Relaxed structures: Ir2NiSi6

Films of Ir2NiSi6 with (100) faces were cut to different thicknesses. Each has the bulk's composition, and bare surfaces. Indices refer to the conventional cell of the ordered crystal (Immm). On the cubic axes of the simpler crystal in which Ir and Ni aren't told apart, (100) is of the type {110}. The in-plane lattice was held at the bulk's, and all atoms relaxed.

The (100) surface of Ir2NiSi6 (Immm), 3.9 Å film, relaxed in LDA (VASP):
18
Lattice="11.8098 0 0 0 5.587 0 0 0 14.9574" pbc="T T F"
Si 0 1.271 6.493
Ir 1.956 2.793 6.525
Ni 5.905 2.793 6.534
Ir 9.854 2.793 6.525
Si 0 4.316 6.493
Si 4.009 1.501 6.62
Si 7.801 1.501 6.62
Si 4.009 4.086 6.62
Si 7.801 4.086 6.62
Si 1.896 1.293 8.338
Si 9.914 1.293 8.338
Si 1.896 4.294 8.338
Si 9.914 4.294 8.338
Ni 0 0 8.423
Ir 3.949 0 8.433
Ir 7.861 0 8.433
Si 5.905 1.523 8.464
Si 5.905 4.064 8.464

The (100) surface of Ir2NiSi6 (Immm), 5.9 Å film, relaxed in LDA (VASP):
27
Lattice="11.8098 0 0 0 5.587 0 0 0 16.9147" pbc="T T F"
Si 0 1.199 6.469
Si 0 4.388 6.469
Si 3.964 1.531 6.554
Si 7.846 1.531 6.554
Ir 1.878 2.793 6.559
Ni 5.905 2.793 6.608
Ir 9.932 2.793 6.559
Si 3.964 4.056 6.554
Si 7.846 4.056 6.554
Ni 0 0 8.457
Ir 3.917 0 8.457
Ir 7.893 0 8.457
Si 1.865 1.362 8.457
Si 5.905 1.447 8.457
Si 9.945 1.362 8.457
Si 5.905 4.14 8.457
Si 1.865 4.225 8.457
Si 9.945 4.225 8.457
Ni 5.905 2.793 10.306
Si 0 1.199 10.446
Si 3.964 1.531 10.361
Si 7.846 1.531 10.361
Ir 1.878 2.793 10.356
Ir 9.932 2.793 10.356
Si 3.964 4.056 10.361
Si 7.846 4.056 10.361
Si 0 4.388 10.446

The (100) surface of Ir2NiSi6 (Immm), 7.8 Å film, relaxed in LDA (VASP):
36
Lattice="11.8098 0 0 0 5.587 0 0 0 18.8721" pbc="T T F"
Si 0 1.202 6.55
Si 3.96 1.537 6.532
Si 7.85 1.537 6.532
Ni 5.905 2.793 6.539
Si 3.96 4.05 6.532
Si 7.85 4.05 6.532
Si 0 4.385 6.55
Ir 1.88 2.793 6.561
Ir 9.93 2.793 6.561
Ir 3.94 0 8.436
Ir 7.869 0 8.436
Si 1.891 1.353 8.446
Si 9.918 1.353 8.446
Si 5.905 1.464 8.418
Si 5.905 4.123 8.418
Si 1.891 4.234 8.446
Si 9.918 4.234 8.446
Ni 0 0 8.579
Ni 5.905 2.793 10.293
Si 4.014 1.44 10.426
Si 7.796 1.44 10.426
Ir 1.964 2.793 10.436
Ir 9.845 2.793 10.436
Si 4.014 4.147 10.426
Si 7.796 4.147 10.426
Si 0 1.329 10.454
Si 0 4.258 10.454
Ni 0 0 12.333
Ir 4.025 0 12.311
Ir 7.785 0 12.311
Si 1.945 1.256 12.34
Si 9.865 1.256 12.34
Si 5.905 1.592 12.322
Si 5.905 3.995 12.322
Si 1.945 4.331 12.34
Si 9.865 4.331 12.34
